Relaxed structures: CrO3

The amount of Ta in CrO3 was varied, by putting it in place of one Cr atom in cells of 32 and 16 atoms. In each cell the atoms and the lattice relaxed.

CrO3 (Ama2), relaxed in r2SCAN+D3(BJ) (VASP):
{"group": "Ama2", "cell": {"a": 5.722, "b": 8.303, "c": 4.688}, "sites": [["Cr", "4b", 0.25, 0.3978, 0.5068], ["O", "4a", 0, 0, 0.8901], ["O", "4b", 0.25, 0.2212, 0.3756], ["O", "4b", 0.25, 0.3824, 0.8436]]}

Ta substituting for Cr in CrO3 (Ama2), 12.5% Ta, spin-polarized, relaxed in r2SCAN+D3(BJ) (VASP):
32
Lattice="-5.8345 0.0261 4.6041 -5.8345 -0.0261 -4.6041 0 -8.3622 -0.0462" pbc="T T T"
O -5.82 -0.057 -4.094
Cr -7.293 -5.008 -2.701
Cr -4.495 -3.266 -2.469
O -7.293 -6.515 -2.225
O -8.683 -4.239 -2.026
O -5.904 -4.239 -2.026
O -4.636 -1.797 -1.879
O -3.09 -4.021 -1.828
O -4.533 -7.434 -1.532
O -7.293 -0.787 -1.437
Cr -10.172 -7.56 0.041
Cr -4.414 -7.56 0.041
Cr -1.459 -0.841 0.016
Cr -7.293 -0.837 0.142
O -1.459 -4.939 0.282
O -2.932 -0.031 0.51
O -10.241 -6.087 0.639
O -4.345 -6.087 0.639
O -10.211 -3.127 0.558
O -4.375 -3.127 0.558
O -7.293 -2.37 0.588
O -8.755 -0.039 0.708
O -5.831 -0.039 0.708
O -7.293 -5.527 0.837
O -1.459 -2.233 0.785
Cr -4.257 -3.24 2.135
Ta -7.293 -4.986 2.52
O -4.116 -1.771 2.726
O -5.662 -3.994 2.776
O -4.219 -7.407 3.072
O -7.293 -1.142 3.067
O -7.293 -6.735 3.156

Ta substituting for Cr in CrO3 (Ama2), 12.5% Ta, spin-polarized, relaxed in PBE+D3(BJ) (VASP):
32
Lattice="-5.865 0.0454 4.6886 -5.865 -0.0454 -4.6886 0 -8.5448 -0.081" pbc="T T T"
O -5.852 -0.074 -4.185
Cr -7.331 -5.107 -2.774
Cr -4.507 -3.371 -2.509
O -7.331 -6.614 -2.308
O -8.724 -4.337 -2.101
O -5.938 -4.337 -2.101
O -4.646 -1.906 -1.92
O -3.121 -4.146 -1.837
O -4.534 -7.636 -1.592
O -7.331 -0.799 -1.459
Cr -10.234 -7.741 -0.02
Cr -4.429 -7.741 -0.02
Cr -1.466 -0.846 0.017
Cr -7.331 -0.824 0.117
O -1.466 -4.998 0.296
O -2.945 -0.029 0.504
O -10.295 -6.268 0.567
O -4.368 -6.268 0.567
O -10.222 -3.221 0.608
O -4.441 -3.221 0.608
O -7.331 -2.343 0.595
O -8.799 -0.021 0.676
O -5.864 -0.021 0.676
O -1.466 -2.236 0.782
O -7.331 -5.578 0.875
Cr -4.291 -3.326 2.179
Ta -7.331 -5.08 2.606
O -4.151 -1.861 2.769
O -5.676 -4.101 2.852
O -4.264 -7.59 3.096
O -7.331 -6.824 3.175
O -7.331 -1.115 3.154
